Relaxed structures from a DFT study of Zr on In's site in ZnInGaO4 (R3m); ordered model

They can include metastable forms, forms that only their symmetry keeps from distorting, and reference structures, such as a clean host or a free molecule. Many lattices were held, and may come from another functional.

A supercell with the defect (9 Ga, 8 In, 36 O, 9 Zn and 1 Zr atoms, charge +1), relaxed in r2SCAN:
63
Lattice="-4.9757 -8.6182 0 -9.9514 0 0 3.3171 -3.8303 -8.603" pbc="T T T"
Zn -8.289 -6.701 -8.591
Zn 0.003 -3.828 -8.591
O -1.671 -10.556 -8.06
O -4.963 -10.522 -8.055
O -6.618 -7.655 -8.054
O -0.012 -7.653 -8.062
O -5.001 -4.787 -8.06
O -1.659 -4.802 -8.062
O -8.287 -10.53 -8.044
O -3.317 -7.66 -8.042
O 1.689 -4.77 -8.031
Ga -11.613 -10.516 -6.114
Ga -8.295 -10.536 -6.073
Ga -4.971 -10.533 -6.078
O -9.957 -9.578 -6.102
O -6.633 -9.577 -6.062
O -3.315 -9.579 -6.075
Ga -9.958 -7.662 -6.079
Ga -6.631 -7.659 -6.078
Ga -3.315 -7.661 -6.076
O -8.297 -6.709 -6.1
O -4.975 -6.702 -6.074
O -1.659 -6.705 -6.076
Ga -8.312 -4.8 -6.096
Ga -4.961 -4.802 -6.114
Ga -1.662 -4.796 -6.079
O -3.321 -3.836 -6.103
O -0.006 -3.833 -6.1
O -6.633 -3.831 -5.893
O -9.946 -7.668 -4.116
O -3.317 -7.662 -4.119
O -6.642 -7.638 -4.106
O -8.306 -4.796 -4.12
O -4.961 -4.786 -4.124
O -1.661 -4.781 -4.116
O -6.625 -1.906 -4.124
O -3.338 -1.929 -4.105
O 0.017 -1.935 -4.106
Zr -6.631 -3.83 -3.269
In -6.636 -9.578 -3.073
In -11.609 -6.704 -3.06
In -13.273 -9.562 -3.044
In -9.94 -9.559 -3.018
In -8.303 -6.723 -3.021
In -4.965 -6.715 -3.045
In -9.973 -3.831 -3.021
In -3.295 -3.83 -3.018
O -11.613 -8.626 -1.985
O -8.276 -8.627 -1.966
O -4.981 -8.622 -2.002
O -9.945 -5.743 -1.986
O -3.324 -5.746 -1.985
O -6.631 -5.629 -2.04
O -8.191 -2.93 -2.04
O -5.072 -2.931 -2.04
O -1.656 -2.855 -1.966
Zn -4.978 -8.619 -0.054
Zn -11.604 -8.612 -0.007
Zn -13.261 -5.743 -0.007
Zn -9.948 -5.743 -0.006
Zn -6.637 -5.725 -0.044
Zn -8.277 -2.885 -0.044
Zn -4.989 -2.88 -0.041

A supercell with the defect (25 Ga, 24 In, 100 O, 25 Zn and 1 Zr atoms, charge +1), relaxed in r2SCAN:
175
Lattice="-8.2929 -4.7879 8.603 0 9.5758 8.603 -8.2929 4.7879 -8.603" pbc="T T T"
Ga -9.968 3.821 -6.094
Ga -6.618 3.821 -6.095
Ga -8.293 6.722 -6.095
O -8.293 4.788 -5.86
O -9.967 3.822 -4.11
O -6.62 3.822 -4.11
O -8.293 6.72 -4.11
Zr -8.293 4.788 -3.263
In -13.276 1.911 -3.05
In -9.966 1.89 -3.02
In -6.62 1.89 -3.02
In -3.31 1.911 -3.05
In -11.639 4.788 -3.019
In -4.947 4.788 -3.02
In -9.967 7.686 -3.019
In -6.62 7.686 -3.02
In -8.293 10.541 -3.05
O -11.608 2.874 -1.982
O -4.979 2.874 -1.982
O -8.293 2.987 -2.04
O -9.853 5.688 -2.04
O -6.733 5.688 -2.04
O -8.293 8.615 -1.982
Zn -11.616 2.87 0
Zn -8.293 2.889 -0.036
Zn -4.971 2.87 0
Zn -9.937 5.737 -0.036
Zn -6.649 5.737 -0.036
Zn -8.293 8.624 0
O -9.943 1.923 0.539
O -6.644 1.923 0.539
O -11.599 4.792 0.539
O -4.987 4.792 0.539
O -9.949 7.648 0.539
O -6.637 7.648 0.539
O -13.276 1.911 0.562
O -3.31 1.911 0.562
O -8.293 4.788 0.556
O -8.293 10.541 0.563
Ga -11.608 -0.959 2.53
Ga -8.293 -0.958 2.523
Ga -4.978 -0.959 2.53
O -13.272 -0.002 2.526
O -9.954 0.003 2.499
O -6.632 0.003 2.499
O -3.314 -0.002 2.526
Ga -13.271 1.914 2.536
Ga -9.949 1.917 2.522
Ga -6.637 1.917 2.522
Ga -3.315 1.914 2.536
O -14.931 2.87 2.526
O -11.615 2.87 2.507
O -8.293 2.873 2.513
O -4.972 2.87 2.507
O -1.655 2.87 2.526
Ga -14.927 4.79 2.53
Ga -11.607 4.789 2.522
Ga -8.293 4.788 2.527
Ga -4.979 4.789 2.522
Ga -1.659 4.79 2.53
O -13.267 5.742 2.499
O -9.952 5.745 2.513
O -6.634 5.745 2.513
O -3.319 5.742 2.499
Ga -13.269 7.661 2.523
Ga -9.951 7.657 2.522
Ga -6.635 7.657 2.522
Ga -3.317 7.661 2.523
O -11.607 8.619 2.499
O -8.293 8.623 2.507
O -4.979 8.619 2.499
Ga -11.612 10.532 2.53
Ga -8.293 10.536 2.536
Ga -4.974 10.532 2.53
O -9.951 11.495 2.526
O -6.635 11.495 2.526
O -11.607 -0.956 4.487
O -8.293 -0.951 4.476
O -4.979 -0.956 4.487
O -13.285 1.906 4.503
O -9.956 1.912 4.479
O -6.63 1.912 4.479
O -3.301 1.906 4.503
O -14.925 4.79 4.487
O -11.615 4.785 4.479
O -8.293 4.788 4.479
O -4.971 4.785 4.479
O -1.662 4.79 4.487
O -13.263 7.657 4.476
O -9.952 7.666 4.479
O -6.634 7.666 4.479
O -3.323 7.657 4.476
O -11.611 10.53 4.487
O -4.975 10.53 4.487
O -8.293 10.552 4.503
In -8.293 -2.87 5.533
In -14.924 8.616 5.533
In -1.662 8.616 5.533
In -9.946 0.002 5.559
In -6.641 0.002 5.559
In -11.603 2.877 5.557
In -8.293 2.873 5.55
In -4.984 2.877 5.557
In -13.264 5.75 5.559
In -9.951 5.745 5.55
In -6.635 5.745 5.55
In -3.322 5.75 5.559
In -11.612 8.612 5.559
In -8.293 8.609 5.557
In -4.975 8.612 5.559
O -9.946 -1.919 6.619
O -6.64 -1.919 6.619
O -11.608 0.963 6.631
O -8.293 0.96 6.62
O -4.979 0.963 6.63
O -13.263 3.83 6.63
O -9.949 3.832 6.615
O -6.637 3.831 6.615
O -3.323 3.83 6.631
O -14.927 6.71 6.619
O -11.608 6.702 6.62
O -8.293 6.7 6.615
O -4.978 6.702 6.62
O -1.659 6.71 6.619
O -13.275 9.572 6.619
O -9.948 9.571 6.63
O -6.638 9.571 6.63
O -3.312 9.572 6.619
Zn -9.952 -1.92 8.588
Zn -6.635 -1.92 8.588
Zn -11.604 0.958 8.608
Zn -8.293 0.957 8.593
Zn -4.982 0.958 8.608
Zn -13.265 3.835 8.608
Zn -9.948 3.832 8.587
Zn -6.638 3.832 8.587
Zn -3.321 3.835 8.608
Zn -14.931 6.705 8.588
Zn -11.611 6.703 8.593
Zn -8.293 6.699 8.587
Zn -4.975 6.703 8.593
Zn -1.655 6.706 8.588
Zn -13.273 9.578 8.588
Zn -9.954 9.57 8.608
Zn -6.632 9.57 8.608
Zn -3.313 9.578 8.588
O -8.293 -2.911 9.174
O -9.947 -0.013 9.161
O -6.64 -0.013 9.161
O -11.606 2.875 9.158
O -8.293 2.87 9.157
O -4.98 2.875 9.158
O -9.954 5.746 9.157
O -6.633 5.746 9.157
O -13.277 5.756 9.161
O -3.309 5.756 9.161
O -14.96 8.637 9.174
O -11.624 8.62 9.161
O -8.293 8.613 9.158
O -4.963 8.62 9.161
O -1.626 8.637 9.174
O -8.293 0.955 11.118
Ga -8.293 2.873 11.124
O -9.951 3.83 11.119
O -6.635 3.83 11.119
Ga -9.951 5.745 11.124
Ga -6.635 5.745 11.124
O -11.612 6.704 11.118
O -8.293 6.703 11.119
O -4.974 6.704 11.118
O -8.293 2.869 13.079
O -9.955 5.747 13.079
O -6.631 5.747 13.079
O -8.293 4.788 15.192
Zn -8.293 4.788 17.132

A supercell with the defect (9 Ga, 8 In, 36 O, 9 Zn and 1 Zr atoms, charge +1), relaxed in HSE06:
63
Lattice="-4.9688 -8.6062 0 -9.9376 0 0 3.3125 -3.825 -8.6122" pbc="T T T"
O -4.961 -10.51 -8.051
O -1.667 -10.534 -8.06
O -6.614 -7.646 -8.051
O -0.009 -7.645 -8.059
O -4.988 -4.781 -8.06
O -1.658 -4.79 -8.06
O -8.279 -10.516 -8.045
O -3.315 -7.65 -8.042
O 1.677 -4.768 -8.04
Ga -11.597 -10.505 -6.114
Ga -8.285 -10.522 -6.075
Ga -4.967 -10.52 -6.078
O -9.946 -9.566 -6.092
O -6.626 -9.564 -6.06
O -3.31 -9.567 -6.073
Ga -9.944 -7.651 -6.083
Ga -3.312 -7.65 -6.078
Ga -6.625 -7.648 -6.078
O -8.286 -6.696 -6.09
O -4.971 -6.69 -6.072
O -1.658 -6.696 -6.082
Ga -8.296 -4.79 -6.103
Ga -4.958 -4.792 -6.114
Ga -1.66 -4.788 -6.083
O -3.319 -3.831 -6.092
O -0.003 -3.829 -6.091
O -6.624 -3.825 -5.945
O -9.936 -7.655 -4.119
O -3.313 -7.651 -4.121
O -6.631 -7.629 -4.104
O -8.277 -4.778 -4.119
O -4.975 -4.771 -4.119
O -1.659 -4.779 -4.119
O -6.62 -1.923 -4.12
O -3.333 -1.925 -4.105
O 0.015 -1.929 -4.105
Zr -6.624 -3.825 -3.219
In -6.627 -9.564 -3.073
In -13.256 -9.548 -3.055
In -11.594 -6.694 -3.066
In -4.959 -6.706 -3.055
In -9.928 -9.546 -3.037
In -8.294 -6.712 -3.039
In -9.959 -3.827 -3.039
In -3.292 -3.826 -3.036
O -11.596 -8.616 -2.004
O -8.27 -8.611 -1.985
O -4.972 -8.608 -2.011
O -9.929 -5.733 -2.003
O -3.321 -5.735 -2.004
O -6.625 -5.63 -2.04
O -8.189 -2.923 -2.041
O -5.058 -2.922 -2.04
O -1.654 -2.857 -1.985
Zn -11.59 -8.601 -0.016
Zn -8.281 -8.602 0
Zn -4.971 -8.606 -0.049
Zn -9.936 -5.735 -0.013
Zn -6.63 -5.722 -0.035
Zn -3.307 -5.735 -0.016
Zn -11.591 -2.868 0
Zn -8.272 -2.879 -0.035
Zn -4.98 -2.874 -0.03

A supercell with the defect (9 Ga, 8 In, 36 O, 9 Zn and 1 Zr atoms, charge +1), relaxed in PBEsol:
63
Lattice="-4.9748 -8.6167 0 -9.9497 0 0 3.3166 -3.8296 -8.5971" pbc="T T T"
Zn -8.289 -6.699 -8.581
Zn 0.002 -3.827 -8.581
O -1.675 -10.556 -8.051
O -4.962 -10.518 -8.052
O -6.616 -7.652 -8.052
O -0.017 -7.649 -8.058
O -5.005 -4.787 -8.051
O -1.659 -4.804 -8.059
O -8.287 -10.527 -8.038
O -3.318 -7.658 -8.038
O 1.693 -4.766 -8.023
Ga -11.614 -10.509 -6.107
Ga -8.294 -10.534 -6.066
Ga -4.971 -10.531 -6.074
O -9.957 -9.575 -6.101
O -6.633 -9.575 -6.056
O -3.317 -9.576 -6.068
Ga -9.959 -7.66 -6.073
Ga -6.63 -7.657 -6.073
Ga -3.316 -7.66 -6.071
O -8.297 -6.709 -6.1
O -4.975 -6.703 -6.067
O -1.661 -6.705 -6.066
Ga -8.314 -4.801 -6.091
Ga -4.957 -4.805 -6.107
Ga -1.663 -4.796 -6.073
O -3.32 -3.837 -6.102
O -0.008 -3.832 -6.1
O -6.632 -3.83 -5.846
O -9.943 -7.668 -4.108
O -3.319 -7.661 -4.11
O -6.643 -7.635 -4.1
O -8.313 -4.799 -4.116
O -4.954 -4.787 -4.118
O -1.662 -4.778 -4.108
O -6.624 -1.898 -4.119
O -3.341 -1.929 -4.099
O 0.016 -1.936 -4.1
Zr -6.632 -3.83 -3.302
In -6.637 -9.576 -3.073
In -11.609 -6.703 -3.057
In -13.271 -9.562 -3.037
In -9.939 -9.559 -3.007
In -8.302 -6.721 -3.011
In -4.967 -6.713 -3.038
In -9.972 -3.829 -3.011
In -3.297 -3.829 -3.007
O -11.613 -8.624 -1.978
O -8.273 -8.626 -1.96
O -4.983 -8.622 -2
O -9.945 -5.742 -1.981
O -3.325 -5.746 -1.978
O -6.632 -5.617 -2.044
O -8.181 -2.936 -2.044
O -5.082 -2.936 -2.045
O -1.657 -2.851 -1.959
Zn -4.976 -8.616 -0.056
Zn -6.638 -5.72 -0.053
Zn -8.274 -2.886 -0.054
Zn -4.993 -2.881 -0.052
Zn -11.603 -8.61 -0.002
Zn -13.26 -5.741 -0.002
Zn -9.947 -5.741 -0.004
